Y3Bi2S (P-3m1)

The starting structure is a calculated one from the Open Quantum Materials Database.

Method
We optimised the atoms and lattice with plane-wave r2SCAN in our DFT code, keeping the symmetry. For comparison we relaxed it with PBEsol (our DFT code) and the machine-learned potential SevenNet-0.

Computing times, on virtual CPUs of a shared AMD EPYC server
Method | k-points | One run
r2SCAN (our DFT code) | 10×10×3 | 43 s on 1 CPU
r2SCAN (VASP) | 10×10×3 | not given
PBEsol (our DFT code) | 10×10×3 | 32 s on 1 CPU
r2SCAN+SOC (our DFT code) | 10×10×3 | 65 s on 1 CPU
r2SCAN-L (VASP) | 10×10×3 | not given
HSE06 (our DFT code) | 10×10×3 | 40 s on 6 CPUs
HSEsol (our DFT code) | 10×10×3 | 55 s on 6 CPUs
SevenNet-0 | n/a | under 1 s on 1 CPU
One run is the wall time to compute the 6-atom cell from scratch, at fixed geometry with those k-points, plus any analysis of its bands, orbitals and charges, which differs between methods.

The formation energy's elemental references include the S8 molecule. The density of states is a broadened average over interpolated bands, and can be 20% or more from the value at the Fermi level itself.

Properties
Property | r2SCAN | PBEsol | SevenNet-0
Formation energy (eV/atom) | −1.461 | −1.300 | −1.270
Volume per atom (Å³) | 27.85 | 26.74 | 27.81
Bulk modulus (GPa) | n/a | 70 | 63
Density of states at E_F (states/eV per atom) | 0.30 | 0.33 | n/a
Shear modulus (GPa) | n/a | 39 | 20
Debye temperature from elasticity (K) | n/a | 254 | 184
Highest phonon at Γ (cm⁻¹) | n/a | 246 | 225

It has no band gap in r2SCAN, and the states at the Fermi level are mainly Y d. It has none in HSE06 or HSEsol either.

Stability
At 0 K, PBEsol finds no imaginary vibration at the zone centre.

Structure
The crystal is trigonal (P-3m1). Its primitive cell in POSCAR format:
Y3Bi2S
1.0
4.2795 0 0
-2.1397 3.7062 0
0 0 10.5346
S Y Bi
1 3 2
Direct
0 0 0.5
0 0 0
0.3333 0.6667 0.3583
0.6667 0.3333 0.6417
0.3333 0.6667 0.8207
0.6667 0.3333 0.1793